Relaxed structures: Ba2Ru2O7

In Ba2Ru2O7, every Ru atom was replaced by Fe or Os. Each began in the structure of Ba2Ru2O7, and the atoms and the lattice relaxed within its symmetry.

Ba2Ru2O7 (Fd-3m), relaxed in PBEsol (VASP):
{"group": "Fd-3m", "origin": 2, "cell": {"a": 10.604}, "sites": [["Ba", "16c", 0, 0, 0], ["O", "8a", 0.125, 0.125, 0.125], ["O", "48f", 0.0597, 0.375, 0.875], ["Ru", "16d", 0, 0, 0.5]]}

Ba2Fe2O7 (Fd-3m), spin-polarized, unstable to distortion according to a learned potential, relaxed in PBEsol (VASP):
{"group": "Fd-3m", "origin": 2, "cell": {"a": 10.408}, "sites": [["Ba", "16c", 0, 0, 0], ["Fe", "16d", 0, 0, 0.5], ["O", "8a", 0.125, 0.125, 0.125], ["O", "48f", 0.0575, 0.375, 0.875]]}

Ba2Os2O7 (Fd-3m), relaxed in PBEsol (VASP):
{"group": "Fd-3m", "origin": 2, "cell": {"a": 10.662}, "sites": [["Ba", "16c", 0, 0, 0], ["O", "8a", 0.125, 0.125, 0.125], ["O", "48f", 0.0589, 0.375, 0.875], ["Os", "16d", 0, 0, 0.5]]}

Ba2Fe2O7 (Fd-3m), held on the lattice of Ba2Ru2O7, spin-polarized, relaxed in r2SCAN (VASP):
{"group": "Fd-3m", "origin": 2, "cell": {"a": 10.676}, "sites": [["Ba", "16c", 0, 0, 0], ["Fe", "16d", 0, 0, 0.5], ["O", "8a", 0.125, 0.125, 0.125], ["O", "48f", 0.0574, 0.375, 0.875]]}

Ba2Fe2O7 (Fd-3m), held on the lattice of Ba2Ru2O7, spin-polarized, relaxed in PBEsol (VASP):
{"group": "Fd-3m", "origin": 2, "cell": {"a": 10.604}, "sites": [["Ba", "16c", 0, 0, 0], ["Fe", "16d", 0, 0, 0.5], ["O", "8a", 0.125, 0.125, 0.125], ["O", "48f", 0.0566, 0.375, 0.875]]}
